Relaxed structures: TaRhCuGa

One point defect at a time was put into TaRhCuGa: Cu vacancy; Ta-on-Ga antisite; Ga-on-Rh antisite. The perfect cell has 32 atoms. Its lattice was held, and the atoms relaxed.

TaRhCuGa (F-43m), relaxed in PBEsol:
{"group": "F-43m", "cell": {"a": 6.101}, "sites": [["Cu", "4c", 0.25, 0.25, 0.25], ["Ga", "4b", 0, 0, 0.5], ["Rh", "4d", 0.25, 0.25, 0.75], ["Ta", "4a", 0, 0, 0]]}

TaRhCuGa (F-43m), relaxed in r2SCAN+D3(BJ)-ATM:
{"group": "F-43m", "cell": {"a": 6.109}, "sites": [["Cu", "4c", 0.25, 0.25, 0.25], ["Ga", "4b", 0, 0, 0.5], ["Rh", "4d", 0.25, 0.25, 0.75], ["Ta", "4a", 0, 0, 0]]}

A neutral Cu vacancy in TaRhCuGa (F-43m), 32-atom cell, relaxed in r2SCAN:
{"group": "F-43m", "cell": {"a": 12.247}, "sites": [["Cu", "4b", 0, 0, 0.5], ["Cu", "24g", 0.0061, 0.25, 0.25], ["Ga", "16e", 0.1244, 0.1244, 0.8756], ["Ga", "16e", 0.125, 0.125, 0.375], ["Rh", "4c", 0.25, 0.25, 0.25], ["Rh", "4d", 0.25, 0.25, 0.75], ["Rh", "24f", 0, 0, 0.2499], ["Ta", "16e", 0.1198, 0.1198, 0.1198], ["Ta", "16e", 0.1257, 0.1257, 0.6257]]}

A neutral Cu vacancy in TaRhCuGa (F-43m), 32-atom cell, relaxed in PBEsol:
{"group": "F-43m", "cell": {"a": 12.201}, "sites": [["Cu", "4b", 0, 0, 0.5], ["Cu", "24g", 0.0068, 0.25, 0.25], ["Ga", "16e", 0.1242, 0.1242, 0.8758], ["Ga", "16e", 0.125, 0.125, 0.375], ["Rh", "4c", 0.25, 0.25, 0.25], ["Rh", "4d", 0.25, 0.25, 0.75], ["Rh", "24f", 0, 0, 0.2503], ["Ta", "16e", 0.1195, 0.1195, 0.1195], ["Ta", "16e", 0.1258, 0.1258, 0.6258]]}

A neutral Cu vacancy in TaRhCuGa (F-43m), 32-atom cell, relaxed in r2SCAN+D3(BJ)-ATM:
{"group": "F-43m", "cell": {"a": 12.217}, "sites": [["Cu", "4b", 0, 0, 0.5], ["Cu", "24g", 0.0061, 0.25, 0.25], ["Ga", "16e", 0.1244, 0.1244, 0.8756], ["Ga", "16e", 0.1251, 0.1251, 0.3749], ["Rh", "4c", 0.25, 0.25, 0.25], ["Rh", "4d", 0.25, 0.25, 0.75], ["Rh", "24f", 0, 0, 0.25], ["Ta", "16e", 0.1197, 0.1197, 0.1197], ["Ta", "16e", 0.1257, 0.1257, 0.6257]]}

A neutral Ta-on-Ga antisite in TaRhCuGa (F-43m), 32-atom cell, relaxed in r2SCAN:
{"group": "R3", "cell": {"a": 8.66, "c": 21.213}, "sites": [["Cu", "3a", 0, 0, 0.1258], ["Cu", "3a", 0, 0, 0.639], ["Cu", "9b", 0.0159, 0.4924, 0.1263], ["Cu", "9b", 0.0172, 0.4914, 0.6193], ["Ga", "3a", 0, 0, 0.7534], ["Ga", "9b", 0.0047, 0.5058, 0.7461], ["Ga", "9b", 0.0085, 0.5131, 0.2487], ["Rh", "3a", 0, 0, 0.3948], ["Rh", "3a", 0, 0, 0.8769], ["Rh", "9b", 0.002, 0.4965, 0.3717], ["Rh", "9b", 0.019, 0.4997, 0.8705], ["Ta", "3a", 0, 0, 0.0003], ["Ta", "3a", 0, 0, 0.2535], ["Ta", "3a", 0, 0, 0.5117], ["Ta", "9b", 0.0053, 0.5121, 0.4955], ["Ta", "9b", 0.0137, 0.5125, 0.0014]]}

A neutral Ta-on-Ga antisite in TaRhCuGa (F-43m), 32-atom cell, relaxed in PBEsol:
{"group": "R3", "cell": {"a": 8.628, "c": 21.133}, "sites": [["Cu", "3a", 0, 0, 0.1275], ["Cu", "3a", 0, 0, 0.6403], ["Cu", "9b", 0.0148, 0.4848, 0.1253], ["Cu", "9b", 0.0194, 0.4857, 0.6187], ["Ga", "3a", 0, 0, 0.7544], ["Ga", "9b", 0.0062, 0.5085, 0.7457], ["Ga", "9b", 0.0099, 0.5181, 0.2486], ["Rh", "3a", 0, 0, 0.3949], ["Rh", "3a", 0, 0, 0.8778], ["Rh", "9b", 0.0033, 0.4951, 0.3717], ["Rh", "9b", 0.0177, 0.4943, 0.8703], ["Ta", "3a", 0, 0, 0.0012], ["Ta", "3a", 0, 0, 0.2546], ["Ta", "3a", 0, 0, 0.5121], ["Ta", "9b", 0.0055, 0.5172, 0.4958], ["Ta", "9b", 0.0155, 0.516, 0.001]]}

A neutral Ta-on-Ga antisite in TaRhCuGa (F-43m), 32-atom cell, relaxed in r2SCAN+D3(BJ)-ATM:
{"group": "R3", "cell": {"a": 8.639, "c": 21.161}, "sites": [["Cu", "3a", 0, 0, 0.1258], ["Cu", "3a", 0, 0, 0.6389], ["Cu", "9b", 0.0155, 0.493, 0.1263], ["Cu", "9b", 0.0173, 0.4921, 0.6194], ["Ga", "3a", 0, 0, 0.7533], ["Ga", "9b", 0.0048, 0.5055, 0.7461], ["Ga", "9b", 0.0084, 0.5128, 0.2487], ["Rh", "3a", 0, 0, 0.3949], ["Rh", "3a", 0, 0, 0.8769], ["Rh", "9b", 0.002, 0.4967, 0.3717], ["Rh", "9b", 0.0185, 0.4997, 0.8705], ["Ta", "3a", 0, 0, 0.0004], ["Ta", "3a", 0, 0, 0.2536], ["Ta", "3a", 0, 0, 0.5118], ["Ta", "9b", 0.0053, 0.5119, 0.4955], ["Ta", "9b", 0.014, 0.5125, 0.0013]]}

A neutral Ga-on-Rh antisite in TaRhCuGa (F-43m), 32-atom cell, relaxed in r2SCAN:
{"group": "F-43m", "cell": {"a": 12.247}, "sites": [["Cu", "4a", 0, 0, 0], ["Cu", "4b", 0, 0, 0.5], ["Cu", "24g", 0.0028, 0.25, 0.75], ["Ga", "4d", 0.25, 0.25, 0.75], ["Ga", "16e", 0.1224, 0.1224, 0.8776], ["Ga", "16e", 0.1258, 0.1258, 0.3742], ["Rh", "4c", 0.25, 0.25, 0.25], ["Rh", "24f", 0, 0, 0.2487], ["Ta", "16e", 0.1223, 0.1223, 0.6223], ["Ta", "16e", 0.1254, 0.1254, 0.1254]]}

A neutral Ga-on-Rh antisite in TaRhCuGa (F-43m), 32-atom cell, relaxed in PBEsol:
{"group": "F-43m", "cell": {"a": 12.201}, "sites": [["Cu", "4a", 0, 0, 0], ["Cu", "4b", 0, 0, 0.5], ["Cu", "24g", 0.0028, 0.25, 0.75], ["Ga", "4d", 0.25, 0.25, 0.75], ["Ga", "16e", 0.1222, 0.1222, 0.8778], ["Ga", "16e", 0.1258, 0.1258, 0.3742], ["Rh", "4c", 0.25, 0.25, 0.25], ["Rh", "24f", 0, 0, 0.2488], ["Ta", "16e", 0.1224, 0.1224, 0.6224], ["Ta", "16e", 0.1254, 0.1254, 0.1254]]}

A neutral Ga-on-Rh antisite in TaRhCuGa (F-43m), 32-atom cell, relaxed in r2SCAN+D3(BJ)-ATM:
{"group": "F-43m", "cell": {"a": 12.217}, "sites": [["Cu", "4a", 0, 0, 0], ["Cu", "4b", 0, 0, 0.5], ["Cu", "24g", 0.0026, 0.25, 0.75], ["Ga", "4d", 0.25, 0.25, 0.75], ["Ga", "16e", 0.1226, 0.1226, 0.8774], ["Ga", "16e", 0.1258, 0.1258, 0.3742], ["Rh", "4c", 0.25, 0.25, 0.25], ["Rh", "24f", 0, 0, 0.2487], ["Ta", "16e", 0.1224, 0.1224, 0.6224], ["Ta", "16e", 0.1254, 0.1254, 0.1254]]}
